Relaxed structures: MnTa2S6

Sheets with different numbers of layers were taken from layered MnTa2S6, stacked as in the bulk. Each sheet stands free in vacuum, and its atoms and in-plane lattice relaxed.

MnTa2S6 (C2/m), spin-polarized, relaxed in r2SCAN+D3(BJ) (VASP):
{"group": "C2/m", "cell": {"a": 15.33, "b": 3.365, "c": 7.079, "beta": 108.76}, "sites": [["Mn", "2a", 0, 0, 0], ["S", "4i", 0.0089, 0.5, 0.7734], ["S", "4i", 0.1622, 0, 0.0729], ["S", "4i", 0.1691, 0, 0.5735], ["Ta", "4i", 0.1512, 0.5, 0.3101]]}

A sheet of MnTa2S6 (C2/m), 1 layer, spin-polarized, relaxed in rVV10 (our DFT code):
9
Lattice="3.4057 0 0 -1.7029 8.6636 0 0 0 16.0722" pbc="T T F"
S 0 1.86 6.502
S 0 7.91 6.532
S 1.703 4.847 6.634
Mn 0 0 8.036
Ta 0 6.064 7.981
Ta 1.703 2.599 8.091
S 0 3.816 9.439
S 1.703 0.754 9.54
S 1.703 6.804 9.57

A sheet of MnTa2S6 (C2/m), 1 layer, spin-polarized, relaxed in r2SCAN+D3(BJ) (VASP):
9
Lattice="3.3666 0 0 -1.6833 8.6207 0 0 0 16.0722" pbc="T T F"
S 0 1.839 6.539
S 1.683 4.804 6.613
S 0 7.834 6.581
Mn 0 0 8.036
Ta 0 5.962 7.989
Ta 1.683 2.659 8.083
S 1.683 0.787 9.491
S 0 3.817 9.459
S 1.683 6.782 9.533

A sheet of MnTa2S6 (C2/m), 2 layers, spin-polarized, relaxed in rVV10 (our DFT code):
18
Lattice="3.406 0 0 -1.703 8.6639 0 0 0 22.0603" pbc="T T F"
S 0 1.843 6.49
S 0 7.895 6.526
S 1.703 4.83 6.631
Ta 0 6.053 7.976
Mn 1.703 8.653 8.033
Ta 1.703 2.576 8.082
S 0 3.796 9.427
S 1.703 0.737 9.537
S 1.703 6.792 9.562
S 1.703 3.066 12.523
S 0 5.675 12.498
S 0 0.006 12.634
Ta 1.703 1.227 13.978
Mn 0 3.814 14.028
Ta 1.703 6.414 14.084
S 0 7.636 15.429
S 1.703 4.571 15.534
S 0 1.959 15.57

A sheet of MnTa2S6 (C2/m), 2 layers, spin-polarized, relaxed in r2SCAN+D3(BJ) (VASP):
18
Lattice="3.3643 0 0 -1.6821 8.6116 0 0 0 22.0603" pbc="T T F"
S 0 1.815 6.525
S 1.682 4.778 6.607
S 0 7.806 6.571
Ta 0 5.939 7.981
Mn 1.682 8.592 8.028
Ta 1.682 2.627 8.073
S 0 3.788 9.443
S 1.682 0.761 9.484
S 1.682 6.753 9.524
S 0 5.638 12.536
S 1.682 3.019 12.576
S 1.682 8.604 12.618
Ta 1.682 1.153 13.987
Mn 0 3.799 14.032
Ta 1.682 6.452 14.079
S 0 1.965 15.535
S 1.682 4.585 15.489
S 0 7.613 15.454
